Crystal record: Li2BiVS6 (R-3)

This crystal was modelled from Li2TaNbO6 (R-3; itself made from LiNbO3 by substitution) by replacing O by S, then replacing Ta by Bi, then replacing Nb by V.

We optimised the atoms and lattice with plane-wave PBEsol in VASP, keeping the symmetry. For comparison we relaxed it with the machine-learned potential PET-OMat-S.

Computing times, on virtual CPUs of a shared server
Method | k-points | One run
PBEsol (VASP) | 6×6×6 | 4.4 min on 2 CPUs
PET-OMat-S | n/a | under 1 s on 1 CPU
One run is the wall time to compute the 10-atom cell from scratch, at fixed geometry with those k-points, plus any analysis of its bands, orbitals and charges, which differs between methods.

A machine-learned potential finds that this structure, once disturbed, distorts and gains at least 177 meV per atom. The density of states is a broadened average over interpolated bands, and can be 20% or more from the value at the Fermi level itself. The formation energy's elemental references include the S8 molecule.

The crystal is trigonal (R-3). Its primitive cell in POSCAR format:
Li2BiVS6
1.0
-5.6346 3.1355 1.8103
-5.6346 0 -3.6206
-5.6346 -3.1355 1.8103
Li S V Bi
2 6 1 1
Direct
0.1829 0.1829 0.1829
0.8171 0.8171 0.8171
0.7221 0.1144 0.4326
0.4326 0.7221 0.1144
0.2779 0.8856 0.5674
0.8856 0.5674 0.2779
0.5674 0.2779 0.8856
0.1144 0.4326 0.7221
0.5 0.5 0.5
0 0 0

Property | PBEsol | PET-OMat-S
Formation energy (eV/atom) | −0.500 | −0.454
Volume per atom (Å³) | 19.19 | 20.14
Density of states at E_F (states/eV per atom) | 0.59 | n/a

It has no band gap in PBEsol, and the states at the Fermi level are mainly S p. Local-orbital PBEsol in the program CP2K has no result, as its relaxation didn't settle in 14 steps.

At 0 K, PET-OMat-S finds it unstable, with imaginary vibration at the zone centre (down to 145i cm⁻¹).